Relaxed structures: GeSi2N4

One point defect at a time was put into GeSi2N4: N vacancy (site 2 of 8); N vacancy (site 5 of 8); N vacancy (site 8 of 8). The perfect cell has 28 atoms. Its lattice was held, and the atoms relaxed.

A neutral N vacancy (site 2 of 8) in GeSi2N4 (Pm), 28-atom cell, spin-polarized, relaxed in PBE (VASP):
27
Lattice="0 -5.9707 0 -3.8921 0 -6.763 7.8133 2.9854 -0.0167" pbc="T T T"
N 1.51 -2.97 -6.586
N 1.51 -0.015 -6.586
Si 1.547 1.493 -5.66
Si 1.481 -1.493 -5.602
Ge -1.677 -1.493 -5.194
Ge -1.335 -4.478 -4.917
N -2.485 -3.015 -4.645
N -2.485 0.03 -4.645
N 2.957 1.493 -4.598
N 0.069 -1.493 -4.547
N 2.88 -1.493 -4.541
Si 3.722 -2.971 -4.038
Si 3.722 -0.015 -4.038
Si 0.058 -4.478 -2.751
Si 0.16 -1.493 -2.795
N 0.937 -3.019 -2.369
N 0.937 0.033 -2.369
N 3.929 -2.991 -2.307
N 3.929 0.006 -2.307
N 6.341 -1.493 -1.95
N 6.388 1.493 -2.034
Si 5.516 -2.994 -1.581
Si 5.516 0.009 -1.581
Ge 2.441 -3.024 -1.21
Ge 2.441 0.039 -1.21
N 2.334 -1.493 -0.253
N 2.478 -4.478 -0.11

A neutral N vacancy (site 5 of 8) in GeSi2N4 (Pm), 28-atom cell, spin-polarized, relaxed in PBE (VASP):
27
Lattice="0 -5.9707 0 -3.8921 0 -6.763 7.8133 2.9854 -0.0167" pbc="T T T"
N 1.491 -2.989 -6.57
N 1.491 0.004 -6.57
Si 1.434 -1.493 -5.58
Si 1.442 1.493 -5.596
Ge -1.626 -4.478 -5.162
Ge -1.646 -1.493 -5.184
N -2.579 -2.985 -4.738
N -2.579 0 -4.738
N 0.085 -4.478 -4.485
N 0.044 -1.493 -4.465
N 2.845 -1.493 -4.518
N 2.847 1.493 -4.521
Si 3.665 -2.985 -4.035
Si 3.665 0 -4.035
Si 0.193 -4.478 -2.74
Si 0.091 -1.493 -2.701
N 3.997 -2.993 -2.328
N 3.997 0.008 -2.328
N 0.946 -2.968 -2.229
N 0.946 -0.017 -2.229
N 6.412 -1.493 -2.055
Si 5.61 -2.981 -1.601
Si 5.61 -0.005 -1.601
Ge 2.513 -2.986 -1.228
Ge 2.513 0.001 -1.228
N 2.528 -4.478 -0.206
N 2.553 -1.493 -0.213

A neutral N vacancy (site 8 of 8) in GeSi2N4 (Pm), 28-atom cell, spin-polarized, relaxed in PBE (VASP):
27
Lattice="0 -5.9707 0 -3.8921 0 -6.763 7.8133 2.9854 -0.0167" pbc="T T T"
N 1.476 -2.985 -6.57
Si 1.428 -1.472 -5.604
Si 1.428 1.472 -5.604
Ge -1.641 -4.476 -5.155
Ge -1.641 -1.495 -5.155
N -2.591 -2.985 -4.734
N -2.582 0 -4.737
N 0.065 -4.46 -4.479
N 0.065 -1.51 -4.479
N 2.848 -1.491 -4.528
N 2.848 1.491 -4.528
Si 3.663 -2.985 -4.036
Si 3.65 0 -4.036
Si 0.209 -4.475 -2.743
Si 0.209 -1.496 -2.743
N 0.993 -2.985 -2.254
N 3.987 -2.985 -2.326
N 0.982 0 -2.263
N 3.961 0 -2.323
N 6.411 -1.493 -2.042
N 6.411 1.493 -2.042
Si 5.566 -2.985 -1.559
Si 5.55 0 -1.588
Ge 2.527 -2.985 -1.215
Ge 2.498 0 -1.214
N 2.548 -4.481 -0.195
N 2.548 -1.489 -0.195
